Computed properties of Ga5N4Sb (Cm)

This crystal was built from Ga5As4Sb (Cm; itself made from GaAs by substitution) by replacing As by N.

We optimised the atoms and lattice with plane-wave r2SCAN, keeping the symmetry. For comparison we relaxed it with the hybrid HSE06 and the machine-learned potential MACE-MPA-0.

Computing times, on virtual CPUs of a shared Intel Xeon server
Method | k-points | One run
r2SCAN | 9×9×9 | 4.9 min on 2 CPUs
r2SCAN+D4+SOC | 9×9×9 | 6.4 min on 4 CPUs
HSE06 | 9×9×9 | 2.6 min on 16 CPUs
MACE-MPA-0 | n/a | under 1 s on 1 CPU
One run is the wall time to compute the 10-atom cell from scratch, at fixed geometry with those k-points, plus any analysis of its bands, orbitals and charges, which differs between methods.

HSE06 tends to make a metal's bands too wide and its moments too large, so a GGA is often nearer to measurement. The density of states is a broadened average over interpolated bands, and can be 20% or more from the value at the Fermi level itself.

The crystal is monoclinic, Cm (No. 8), with a = 11.358 Å, b = 3.350 Å, c = 8.434 Å, β = 119.9°. Its sites are Ga 2a (0.9844, 0, 0.938), 2a (0.2079, 0, 0.817), 2a (0.4112, 0, 0.590), 2a (0.6497, 0, 0.480), 2a (0.7546, 0, 0.189); N 2a (0.3880, 0, 0.812), 2a (0.6144, 0, 0.684), 2a (0.8138, 0, 0.460), 2a (0.1817, 0, 0.035); Sb 2a (0.9944, 0, 0.245).

At 0 K, r2SCAN finds no imaginary vibration at the zone centre.

Property | r2SCAN | HSE06 | MACE-MPA-0
Formation energy (eV/atom) | −0.227 | −0.146 | −0.179
Volume per atom (Å³) | 13.91 | 13.87 | 14.27
Bulk modulus (GPa) | n/a | n/a | 90
Density of states at E_F (states/eV per atom) | 0.09 | 0.08 | n/a
Highest phonon at Γ (cm⁻¹) | 609 | n/a | 488

It has no band gap in r2SCAN. It has none in HSE06 either. With 12×12×12 k-points in place of 9×9×9, r2SCAN gives a density of states at E_F of 0.13 states/eV per atom.